Relaxed structures: V2O3

The amount of Mn in V2O3 was varied, by putting it in place of one V atom in cells of 40 and 10 atoms. In each cell the atoms and the lattice relaxed.

Mn substituting for V in V2O3 (R-3c), 6.25% Mn, spin-polarized, relaxed in r2SCAN:
{"group": "R3", "cell": {"a": 9.972, "c": 13.96}, "sites": [["Mn", "3a", 0, 0, 0.6407], ["O", "9b", 0.0017, 0.6557, 0.2499], ["O", "9b", 0.0026, 0.3447, 0.7482], ["O", "9b", 0.0026, 0.8425, 0.7506], ["O", "9b", 0.0103, 0.8334, 0.0853], ["O", "9b", 0.0159, 0.191, 0.5811], ["O", "9b", 0.1564, 0.002, 0.2532], ["O", "9b", 0.1655, 0.6782, 0.0867], ["O", "9b", 0.1682, 0.4951, 0.5828], ["V", "3a", 0, 0, 0.1563], ["V", "3a", 0, 0, 0.3511], ["V", "3a", 0, 0, 0.8443], ["V", "9b", 0.0018, 0.5044, 0.6533], ["V", "9b", 0.0031, 0.4974, 0.8482], ["V", "9b", 0.1679, 0.8291, 0.6799], ["V", "9b", 0.1696, 0.3421, 0.4833]]}

Mn substituting for V in V2O3 (R-3c), 6.25% Mn, spin-polarized, relaxed in PBEsol (doubtful):
{"group": "R3", "cell": {"a": 9.594, "c": 14.121}, "sites": [["Mn", "3a", 0, 0, 0.6542], ["O", "9b", 0.0012, 0.1638, 0.2513], ["O", "9b", 0.0047, 0.3335, 0.0843], ["O", "9b", 0.0058, 0.8361, 0.0845], ["O", "9b", 0.0059, 0.6701, 0.5838], ["O", "9b", 0.0069, 0.8406, 0.7479], ["O", "9b", 0.009, 0.1788, 0.5834], ["O", "9b", 0.1654, 0.6702, 0.0836], ["O", "9b", 0.1666, 0.0014, 0.9158], ["V", "3a", 0, 0, 0.1624], ["V", "3a", 0, 0, 0.3415], ["V", "3a", 0, 0, 0.8368], ["V", "9b", 0.1655, 0.3338, 0.994], ["V", "9b", 0.1658, 0.8306, 0.175], ["V", "9b", 0.1669, 0.828, 0.4916], ["V", "9b", 0.1702, 0.3431, 0.6732]]}

Mn substituting for V in V2O3 (R-3c), 25% Mn, spin-polarized, relaxed in r2SCAN:
10
Lattice="5.0355 0 0 2.5178 -4.3609 0 0 2.9073 -4.5978" pbc="T T T"
V 2.518 1.454 -4.373
O 4.267 -1.39 -3.391
O 1.588 0.029 -3.391
O 4.216 1.361 -3.391
V 2.518 -1.454 -2.547
V 5.036 0 -2.109
O 3.18 -2.807 -1.142
O 6.05 -1.351 -1.142
O 3.359 -0.203 -1.142
Mn 5.036 -2.907 -0.362

Mn substituting for V in V2O3 (R-3c), 25% Mn, spin-polarized, relaxed in PBEsol:
10
Lattice="4.9949 0 0 2.4974 -4.3257 0 0 2.8838 -4.5907" pbc="T T T"
V 2.497 1.442 -4.366
O 4.23 -1.392 -3.38
O 1.588 0.034 -3.38
O 4.172 1.358 -3.38
V 2.497 -1.442 -2.53
V 4.995 0 -2.126
O 3.158 -2.786 -1.138
O 5.998 -1.342 -1.138
O 3.331 -0.198 -1.138
Mn 4.995 -2.884 -0.378
